Relaxed structures: CaCuIn2

Hydrostatic pressure was applied to CaCuIn2. The atoms and the lattice relaxed at each pressure.

CaCuIn2 (Cmcm), relaxed in HISS (our DFT code):
{"group": "Cmcm", "cell": {"a": 4.485, "b": 10.712, "c": 7.471}, "sites": [["Ca", "4c", 0, 0.0677, 0.75], ["Cu", "4c", 0, 0.2165, 0.25], ["In", "8f", 0, 0.356, 0.553]]}

CaCuIn2 (Cmcm), relaxed in vdW-DF-cx (SIESTA):
{"group": "Cmcm", "cell": {"a": 4.44, "b": 10.677, "c": 7.4}, "sites": [["Ca", "4c", 0, 0.0705, 0.75], ["Cu", "4c", 0, 0.2123, 0.25], ["In", "8f", 0, 0.3591, 0.5496]]}

CaCuIn2 (Cmcm), at 0.5 GPa, relaxed in r2SCAN (our DFT code):
{"group": "Cmcm", "cell": {"a": 4.408, "b": 10.744, "c": 7.41}, "sites": [["Ca", "4c", 0, 0.0666, 0.75], ["Cu", "4c", 0, 0.2158, 0.25], ["In", "8f", 0, 0.3558, 0.5513]]}

CaCuIn2 (Cmcm), at 0.5 GPa, relaxed in PBEsol (our DFT code):
{"group": "Cmcm", "cell": {"a": 4.371, "b": 10.616, "c": 7.357}, "sites": [["Ca", "4c", 0, 0.0673, 0.75], ["Cu", "4c", 0, 0.2155, 0.25], ["In", "8f", 0, 0.357, 0.5507]]}

CaCuIn2 (Cmcm), at 0.5 GPa, relaxed in HSE06 (our DFT code):
{"group": "Cmcm", "cell": {"a": 4.472, "b": 10.709, "c": 7.477}, "sites": [["Ca", "4c", 0, 0.0677, 0.75], ["Cu", "4c", 0, 0.2162, 0.25], ["In", "8f", 0, 0.3566, 0.5523]]}

CaCuIn2 (Cmcm), at 0.5 GPa, relaxed in HISS (our DFT code):
{"group": "Cmcm", "cell": {"a": 4.474, "b": 10.669, "c": 7.448}, "sites": [["Ca", "4c", 0, 0.068, 0.75], ["Cu", "4c", 0, 0.2162, 0.25], ["In", "8f", 0, 0.3564, 0.553]]}

CaCuIn2 (Cmcm), at 1 GPa, relaxed in r2SCAN (our DFT code):
{"group": "Cmcm", "cell": {"a": 4.399, "b": 10.706, "c": 7.391}, "sites": [["Ca", "4c", 0, 0.0668, 0.75], ["Cu", "4c", 0, 0.2156, 0.25], ["In", "8f", 0, 0.3562, 0.5512]]}

CaCuIn2 (Cmcm), at 1 GPa, relaxed in PBEsol (our DFT code):
{"group": "Cmcm", "cell": {"a": 4.362, "b": 10.582, "c": 7.337}, "sites": [["Ca", "4c", 0, 0.0675, 0.75], ["Cu", "4c", 0, 0.2153, 0.25], ["In", "8f", 0, 0.3573, 0.5507]]}

CaCuIn2 (Cmcm), at 1 GPa, relaxed in HSE06 (our DFT code):
{"group": "Cmcm", "cell": {"a": 4.463, "b": 10.667, "c": 7.454}, "sites": [["Ca", "4c", 0, 0.068, 0.75], ["Cu", "4c", 0, 0.2159, 0.25], ["In", "8f", 0, 0.3569, 0.5522]]}

CaCuIn2 (Cmcm), at 1 GPa, relaxed in HISS (our DFT code):
{"group": "Cmcm", "cell": {"a": 4.465, "b": 10.628, "c": 7.426}, "sites": [["Ca", "4c", 0, 0.0683, 0.75], ["Cu", "4c", 0, 0.216, 0.25], ["In", "8f", 0, 0.3567, 0.5529]]}

CaCuIn2 (Cmcm), at 2 GPa, relaxed in r2SCAN (our DFT code):
{"group": "Cmcm", "cell": {"a": 4.382, "b": 10.636, "c": 7.354}, "sites": [["Ca", "4c", 0, 0.0672, 0.75], ["Cu", "4c", 0, 0.2152, 0.25], ["In", "8f", 0, 0.3568, 0.551]]}

CaCuIn2 (Cmcm), at 2 GPa, relaxed in PBEsol (our DFT code):
{"group": "Cmcm", "cell": {"a": 4.345, "b": 10.517, "c": 7.302}, "sites": [["Ca", "4c", 0, 0.0678, 0.75], ["Cu", "4c", 0, 0.215, 0.25], ["In", "8f", 0, 0.3578, 0.5505]]}

CaCuIn2 (Cmcm), at 2 GPa, relaxed in HSE06 (our DFT code):
{"group": "Cmcm", "cell": {"a": 4.445, "b": 10.587, "c": 7.41}, "sites": [["Ca", "4c", 0, 0.0685, 0.75], ["Cu", "4c", 0, 0.2155, 0.25], ["In", "8f", 0, 0.3575, 0.5521]]}

CaCuIn2 (Cmcm), at 2 GPa, relaxed in HISS (our DFT code):
{"group": "Cmcm", "cell": {"a": 4.445, "b": 10.553, "c": 7.386}, "sites": [["Ca", "4c", 0, 0.0687, 0.75], ["Cu", "4c", 0, 0.2156, 0.25], ["In", "8f", 0, 0.3573, 0.5527]]}

CaCuIn2 (Cmcm), at 2 GPa, relaxed in vdW-DF-cx (SIESTA):
{"group": "Cmcm", "cell": {"a": 4.399, "b": 10.545, "c": 7.324}, "sites": [["Ca", "4c", 0, 0.0707, 0.75], ["Cu", "4c", 0, 0.2119, 0.25], ["In", "8f", 0, 0.3597, 0.5493]]}
